Relaxed structures: Ba3RhC3N3

In Ba3RhC3N3, one C atom in 12 was replaced by B or Al. All runs used one cell of 40 atoms, in which the atoms and the lattice relaxed.

Ba3RhC3N3 (P63/m), relaxed in r2SCAN+D3(BJ):
{"group": "P6_3/m", "cell": {"a": 9.232, "c": 5.791}, "sites": [["Ba", "6h", 0.0687, 0.6936, 0.75], ["C", "6h", 0.1456, 0.6985, 0.25], ["N", "6h", 0.0288, 0.7261, 0.25], ["Rh", "2c", "1/3", "2/3", 0.25]]}

B substituting for C in Ba3RhC3N3 (P63/m), 1 in 12, spin-polarized, relaxed in r2SCAN:
40
Lattice="9.3031 0.0373 0 -4.6191 8.0169 0 0 0 11.6414" pbc="T T T"
Ba 3.142 0.52 1.455
N 0.998 2.259 1.455
Ba 7.245 2.499 1.455
C 0.764 3.461 1.455
Ba 3.735 5.094 1.455
Rh 0.222 5.282 1.455
B -1.743 5.564 1.455
N -3.033 5.838 1.455
C 1.265 6.866 1.455
N 1.975 7.862 1.455
Ba -2.591 5.575 4.342
N 2.727 0.232 4.38
C 3.491 1.19 4.371
N 7.743 2.303 4.382
C 6.53 2.474 4.376
Rh 4.641 2.705 4.385
Ba 1.102 3.045 4.355
C 3.924 4.467 4.382
N 3.516 5.622 4.392
Ba 1.478 7.486 4.36
Ba 3.17 0.579 7.276
N 1.131 2.448 7.276
Ba 7.228 2.503 7.276
C 0.723 3.602 7.276
Ba 3.56 5.04 7.276
Rh 0.012 5.368 7.276
C -1.88 5.608 7.276
N -3.088 5.804 7.276
C 1.173 6.876 7.276
N 1.96 7.817 7.276
N 2.727 0.232 10.172
C 3.491 1.19 10.181
N 7.743 2.303 10.17
C 6.53 2.474 10.175
Rh 4.641 2.705 10.167
Ba 1.102 3.045 10.196
C 3.924 4.467 10.17
Ba -2.591 5.575 10.21
N 3.516 5.622 10.16
Ba 1.478 7.486 10.192

B substituting for C in Ba3RhC3N3 (P63/m), 1 in 12, spin-polarized, relaxed in PBEsol (doubtful):
40
Lattice="9.2138 0.0355 0 -4.576 7.946 0 0 0 11.4612" pbc="T T T"
Ba 3.102 0.498 1.433
N 1 2.219 1.433
Ba 7.193 2.477 1.433
C 0.757 3.43 1.433
Ba 3.682 5.053 1.433
Rh 0.22 5.238 1.433
B -1.733 5.515 1.433
N -3.031 5.796 1.433
C 1.248 6.816 1.433
N 1.969 7.818 1.433
N 2.697 0.199 4.316
C 3.453 1.172 4.304
N 7.697 2.293 4.317
C 6.475 2.45 4.311
Rh 4.597 2.68 4.323
Ba 1.101 3.026 4.271
C 3.883 4.432 4.315
Ba -2.557 5.508 4.261
N 3.459 5.588 4.324
Ba 1.45 7.42 4.273
Ba 3.147 0.569 7.163
N 1.139 2.407 7.163
Ba 7.158 2.487 7.163
C 0.718 3.562 7.163
Ba 3.517 4.988 7.163
Rh 0.01 5.319 7.163
C -1.872 5.561 7.163
N -3.086 5.747 7.163
C 1.166 6.822 7.163
N 1.943 7.775 7.163
N 2.697 0.199 10.011
C 3.453 1.172 10.022
N 7.697 2.293 10.01
C 6.475 2.45 10.016
Rh 4.597 2.68 10.004
C 3.883 4.432 10.011
N 3.459 5.588 10.002
Ba 1.101 3.026 10.056
Ba -2.557 5.508 10.066
Ba 1.45 7.42 10.054

B substituting for C in Ba3RhC3N3 (P63/m), 1 in 12, spin-polarized, relaxed in r2SCAN+D3(BJ):
40
Lattice="9.2647 0.0369 0 -4.6003 7.9827 0 0 0 11.5861" pbc="T T T"
Ba 3.126 0.517 1.448
N 0.985 2.234 1.448
Ba 7.216 2.483 1.448
C 0.76 3.437 1.448
Ba 3.72 5.082 1.448
Rh 0.222 5.256 1.448
B -1.738 5.542 1.448
N -3.023 5.834 1.448
C 1.263 6.835 1.448
N 1.984 7.825 1.448
C 3.47 1.186 4.35
Ba 1.094 3.027 4.331
Ba -2.579 5.555 4.32
Ba 1.475 7.453 4.335
N 2.697 0.236 4.361
N 7.717 2.27 4.362
C 6.507 2.458 4.356
Rh 4.622 2.695 4.364
C 3.91 4.455 4.361
N 3.512 5.613 4.371
Ba 3.156 0.577 7.241
N 1.121 2.425 7.241
Ba 7.198 2.49 7.241
C 0.719 3.58 7.241
Ba 3.545 5.019 7.241
Rh 0.011 5.344 7.241
C -1.877 5.588 7.241
N -3.083 5.792 7.241
C 1.172 6.848 7.241
N 1.959 7.787 7.241
N 2.697 0.236 10.122
C 3.47 1.186 10.133
N 7.717 2.27 10.121
C 6.507 2.458 10.127
Rh 4.622 2.695 10.118
C 3.91 4.455 10.122
N 3.512 5.613 10.111
Ba 1.475 7.453 10.147
Ba 1.094 3.027 10.151
Ba -2.579 5.555 10.163

Al substituting for C in Ba3RhC3N3 (P63/m), 1 in 12, spin-polarized, relaxed in r2SCAN:
40
Lattice="9.2192 0.1073 0 -4.5162 8.187 0 0 0 11.6911" pbc="T T T"
Ba 3.126 0.525 1.461
N 1.012 2.146 1.461
Ba 7.424 2.202 1.461
C 0.964 3.365 1.461
Rh 0.539 5.213 1.461
Ba 3.863 5.227 1.461
Al -1.694 5.468 1.461
N -3.139 6.455 1.461
C 1.253 6.941 1.461
N 1.745 8.065 1.461
N 2.805 0.385 4.427
C 3.572 1.34 4.39
N 7.764 2.107 4.425
C 6.603 2.481 4.394
Rh 4.716 2.855 4.417
Ba 1.105 3.191 4.38
C 3.944 4.592 4.427
Ba -2.779 6.043 4.437
Ba 1.487 7.64 4.374
N 3.479 5.727 4.464
Ba 3.193 0.714 7.307
Ba 7.17 2.602 7.307
N 1.222 2.682 7.307
C 0.701 3.795 7.307
Ba 3.482 5.144 7.307
Rh -0.053 5.545 7.307
C -1.943 5.853 7.307
N -3.141 6.112 7.307
C 1.103 7.065 7.307
N 1.841 8.044 7.307
N 2.805 0.385 10.187
C 3.572 1.34 10.224
N 7.764 2.107 10.189
C 6.603 2.481 10.22
Rh 4.716 2.855 10.197
Ba 1.105 3.191 10.234
C 3.944 4.592 10.187
N 3.479 5.727 10.15
Ba -2.779 6.043 10.176
Ba 1.487 7.64 10.24

Al substituting for C in Ba3RhC3N3 (P63/m), 1 in 12, spin-polarized, relaxed in PBEsol:
40
Lattice="9.1192 0.1056 0 -4.4679 8.123 0 0 0 11.5171" pbc="T T T"
Ba 3.079 0.471 1.44
N 1.009 2.092 1.44
Ba 7.371 2.146 1.44
C 0.955 3.316 1.44
Rh 0.524 5.151 1.44
Ba 3.802 5.181 1.44
Al -1.727 5.361 1.44
N -3.133 6.417 1.44
C 1.206 6.883 1.44
N 1.69 8.018 1.44
C 3.542 1.33 4.316
C 6.548 2.47 4.325
Rh 4.672 2.842 4.344
Ba 1.107 3.168 4.315
Ba 1.469 7.6 4.311
N 2.785 0.358 4.363
N 7.715 2.092 4.361
C 3.9 4.568 4.359
N 3.428 5.708 4.396
Ba -2.756 5.998 4.373
Ba 3.173 0.708 7.198
Ba 7.089 2.606 7.198
N 1.236 2.656 7.198
C 0.698 3.768 7.198
Ba 3.433 5.103 7.198
Rh -0.048 5.512 7.198
C -1.927 5.811 7.198
N -3.137 6.049 7.198
C 1.098 7.028 7.198
N 1.817 8.029 7.198
N 2.785 0.358 10.034
N 7.715 2.092 10.035
C 3.9 4.568 10.037
N 3.428 5.708 10
Ba -2.756 5.998 10.024
C 3.542 1.33 10.08
C 6.548 2.47 10.071
Rh 4.672 2.842 10.052
Ba 1.107 3.168 10.081
Ba 1.469 7.6 10.086

Al substituting for C in Ba3RhC3N3 (P63/m), 1 in 12, spin-polarized, relaxed in r2SCAN+D3(BJ):
40
Lattice="9.1734 0.1171 0 -4.4846 8.1525 0 0 0 11.6354" pbc="T T T"
Ba 3.129 0.522 1.454
N 1.019 2.126 1.454
Ba 7.401 2.188 1.454
C 0.97 3.343 1.454
Rh 0.537 5.186 1.454
Ba 3.845 5.202 1.454
Al -1.693 5.435 1.454
N -3.126 6.435 1.454
C 1.248 6.912 1.454
N 1.736 8.037 1.454
N 2.781 0.401 4.404
C 3.559 1.346 4.366
N 7.745 2.079 4.404
C 6.59 2.47 4.372
Rh 4.707 2.853 4.394
Ba 1.102 3.182 4.361
C 3.932 4.584 4.405
N 3.464 5.716 4.44
Ba -2.771 6.041 4.413
Ba 1.485 7.613 4.354
Ba 3.176 0.718 7.272
Ba 7.144 2.592 7.272
N 1.215 2.668 7.272
C 0.696 3.782 7.272
Ba 3.469 5.132 7.272
Rh -0.055 5.529 7.272
C -1.941 5.843 7.272
N -3.137 6.115 7.272
C 1.104 7.041 7.272
N 1.851 8.014 7.272
N 2.781 0.401 10.14
N 7.745 2.079 10.14
C 3.932 4.584 10.14
N 3.464 5.716 10.105
Ba -2.771 6.041 10.132
C 3.559 1.346 10.178
C 6.59 2.47 10.172
Rh 4.707 2.853 10.15
Ba 1.102 3.182 10.183
Ba 1.485 7.613 10.19
